Trigonal RuIr2Ag from first principles

RuIr2Ag was built from RuCo2Ag (P3m1; itself made from Co by substitution) by replacing Co by Ir.

r2SCAN: meta-GGA DFT (our DFT code), gave the structure
HSE06: hybrid DFT (our DFT code), relaxed for itself
PBEsol: plane-wave DFT (our DFT code), relaxed for itself
MACE-MPA-0: machine-learned potential, relaxed for itself

Computing times, on virtual CPUs of a shared AMD EPYC server
Method | k-points | One run
r2SCAN (our DFT code) | 17×17×5 | 61 s on 1 CPU
r2SCAN (VASP) | 17×17×5 | not given
PBEsol (our DFT code) | 17×17×5 | 38 s on 1 CPU
MS2 (VASP) | 17×17×5 | not given
TASK (VASP) | 17×17×5 | not given
HSE06 (our DFT code) | 14×14×4 | 64 s on 6 CPUs
HSE06 (VASP) | 14×14×4 | not given
RPA@PBEsol (VASP) | n/a | not given
MACE-MPA-0 | n/a | under 1 s on 1 CPU
One run is the wall time to compute the 4-atom cell from scratch, at fixed geometry with those k-points, plus any analysis of its bands, orbitals and charges, which differs between methods. HSE06 (VASP) takes its exact exchange from every second k-point along each axis. The RPA's time for a cell covers about twenty starts of its program, on the primitive cell and several k-meshes, which count as one run.

HSE06 tends to make a metal's bands too wide and its moments too large, so a GGA is often nearer to measurement. The density of states is a broadened average over interpolated bands, and can be 20% or more from the value at the Fermi level itself.

data_RuIr2Ag
_symmetry_space_group_name_H-M 'P3m1'
_symmetry_Int_Tables_number 156
_cell_length_a 2.735
_cell_length_b 2.735
_cell_length_c 9.123
_cell_angle_alpha 90
_cell_angle_beta 90
_cell_angle_gamma 120
loop_
_atom_site_label
_atom_site_fract_x
_atom_site_fract_y
_atom_site_fract_z
Ir1 0.3333 0.6667 0.6193
Ir2 0.6667 0.3333 0.861
Ru1 0.6667 0.3333 0.3922
Ag1 0.3333 0.6667 0.1276

At 0 K, r2SCAN finds no imaginary vibration at the zone centre. In r2SCAN it is unstable against its elements. The RPA's numerical error is about 5 meV per atom in a crystal with a clear gap and 15 in one without (40 in a magnetic metal), or at times three times that, so it doesn't resolve smaller differences. In RPA@PBEsol (VASP), at the r2SCAN geometry and so with some strain energy, this crystal's formation energy from the elements is 0.215 eV/atom.

Property | r2SCAN | HSE06 | PBEsol | MACE-MPA-0
Formation energy (eV/atom) | 0.238 | 0.283 | 0.227 | 0.229
Volume per atom (Å³) | 14.78 | 14.62 | 14.52 | 14.98
Bulk modulus (GPa) | n/a | 254 | 269 | 237
Density of states at E_F (states/eV per atom) | 1.12 | 0.79 | 1.14 | n/a
Shear modulus (GPa) | n/a | 93 | 99 | 96
Debye temperature from elasticity (K) | n/a | 321 | 330 | 327

It has no band gap in r2SCAN, and the states at the Fermi level are mainly Ir d and Ru d. It has none in HSE06 either. The hybrid HISS in our DFT code has no result, as its electronic state failed the program's own checks.